Relaxed structures: NbSi5C3Ge3

The amount of N in NbSi5C3Ge3 was varied, by putting it in place of one C atom (site 3 of 3) in cells of 48 and 24 atoms. In each cell the atoms and the lattice relaxed.

NbSi5C3Ge3 (P3m1), relaxed in PBE (Quantum ESPRESSO):
{"group": "P3m1", "cell": {"a": 3.469, "c": 18.395}, "sites": [["C", "1a", 0, 0, 0.7751], ["C", "1c", "2/3", "1/3", 0.2876], ["C", "1c", "2/3", "1/3", 0.6407], ["Ge", "1a", 0, 0, 0.1249], ["Ge", "1a", 0, 0, 0.4675], ["Ge", "1c", "2/3", "1/3", 0.9352], ["Nb", "1a", 0, 0, 0.3257], ["Si", "1a", 0, 0, 0.6707], ["Si", "1a", 0, 0, 0.9951], ["Si", "1c", "2/3", "1/3", 0.187], ["Si", "1c", "2/3", "1/3", 0.5363], ["Si", "1c", "2/3", "1/3", 0.8041]]}

N substituting for C (site 3 of 3) in NbSi5C3Ge3 (P3m1), 8.33% N, relaxed in PBE (Quantum ESPRESSO):
48
Lattice="-3.4461 5.9651 -0.0006 -3.6003 -6.0542 -0.022 0.0601 0.0329 18.2868" pbc="T T T"
Ge -6.923 -0.02 2.197
Ge -5.303 -3.06 2.265
Ge -1.761 -2.925 2.317
Ge -3.409 -0.061 2.319
Si -5.198 0.975 3.353
Si -1.662 0.967 3.408
Si -3.443 4.039 3.404
Si -3.577 -2.065 3.482
C -5.257 0.94 5.203
C -3.531 -2.043 5.34
C -1.7 0.971 5.261
C -3.453 4.002 5.256
Nb -6.986 -0.059 5.929
Nb -3.49 0.005 5.927
Nb -5.182 2.937 5.929
Nb -1.716 2.985 5.934
Ge -5.258 -3.039 8.515
Ge -3.516 -0.013 8.536
Ge -5.211 2.92 8.538
Ge 0.022 0.007 8.556
Si -3.526 -2.041 9.773
Si -5.309 0.907 9.811
Si -1.766 0.985 9.755
Si -3.47 3.934 9.755
C -3.537 -2.047 11.695
C -5.301 0.912 11.74
C -1.769 0.981 11.669
C -3.476 3.935 11.669
Si -1.732 2.972 12.237
Si -1.792 -3.048 12.252
Si -0.111 -0.07 12.252
Si -3.532 -0.035 12.252
N -0.429 -0.253 13.991
C -1.722 2.978 14.143
C -3.436 -0.001 14.163
C -5.161 2.983 14.163
Si -1.75 0.893 14.631
Si -3.544 3.996 14.632
Si -3.525 -2.038 14.684
Si -4.936 1.122 14.796
Ge -1.589 0.946 17.041
Ge -3.429 4.099 17.043
Ge -3.587 -2.067 17.101
Ge -4.947 1.111 17.16
Si -6.763 0.064 18.094
Si -1.715 -2.823 18.217
Si -3.285 -0.07 18.219
Si -1.751 2.966 18.154

N substituting for C (site 3 of 3) in NbSi5C3Ge3 (P3m1), 16.7% N, relaxed in PBE (Quantum ESPRESSO):
24
Lattice="-1.7572 3.0436 0 -1.7572 -3.0436 0 0 0 36.1921" pbc="T T T"
Ge 0 0 2.347
Si -1.757 1.015 3.452
C -1.757 1.015 5.308
Nb 0 0 5.962
Ge 0 0 8.558
Si -1.757 1.015 9.754
C -1.757 1.015 11.693
Si 0 0 12.156
N 0 0 13.974
Si -1.757 1.015 14.38
Ge -1.757 1.015 16.818
Si 0 0 17.901
Ge 0 0 20.31
Si -1.757 1.015 21.431
C -1.757 1.015 23.288
Nb 0 0 23.924
Ge 0 0 26.533
Si -1.757 1.015 27.748
C -1.757 1.015 29.669
Si 0 0 30.217
C 0 0 32.136
Si -1.757 1.015 32.665
Ge -1.757 1.015 35.078
Si 0 0 36.147
